Computed properties of K2GeO3 (C2/c)

K2GeO3 was modelled from K2CO3 (C2/c) by replacing C by Ge.

The geometry is from PBE (Quantum ESPRESSO, 45 Ry cutoff) under symmetry constraints. Single-point runs followed with the hybrid HSEsol (VASP) and mBJ (VASP). Values from the machine-learned potential MACE-MPA-0 follow a separate relaxation.

Computing times, on virtual CPUs of a shared server
Method | k-points | One run
PBE (Quantum ESPRESSO) | 6×6×4 | 3.2 min on 8 CPUs
mBJ (VASP) | 6×6×4 | not given
HSEsol (VASP) | 3×3×2 | not given
MACE-MPA-0 | n/a | under 1 s on 1 CPU
One run is the wall time to compute the 12-atom cell from scratch, at fixed geometry with those k-points, plus any analysis of its bands, orbitals and charges, which differs between methods.

A machine-learned potential finds that this structure, once disturbed, distorts and gains at least 63 meV per atom.

Property | Method and value
Band gap (eV) | PBE gives 2.60, HSEsol gives 4.10, mBJ gives 4.73
Formation energy (eV/atom) | PBE gives −1.592, MACE-MPA-0 gives −1.731
Volume per atom (Å³) | PBE gives 19.80, MACE-MPA-0 gives 20.07
Harmonic-mean electron mass (m_e) | PBE gives 0.525, mBJ gives 0.781

In PBE the gap is direct; the valence edge is mainly O p.

At 0 K, MACE-MPA-0 finds it unstable, with imaginary vibration at the zone centre (down to 80i cm⁻¹).

data_K2GeO3
_symmetry_space_group_name_H-M 'C2/c'
_symmetry_Int_Tables_number 15
_cell_length_a 6.099
_cell_length_b 11.415
_cell_length_c 7.146
_cell_angle_alpha 90
_cell_angle_beta 107.25
_cell_angle_gamma 90
loop_
_atom_site_label
_atom_site_fract_x
_atom_site_fract_y
_atom_site_fract_z
Ge1 0 0.6759 0.25
O1 0.3077 0.1029 0.3405
O2 0 0.1735 0.75
K1 0 0.3449 0.25
K2 0 0 0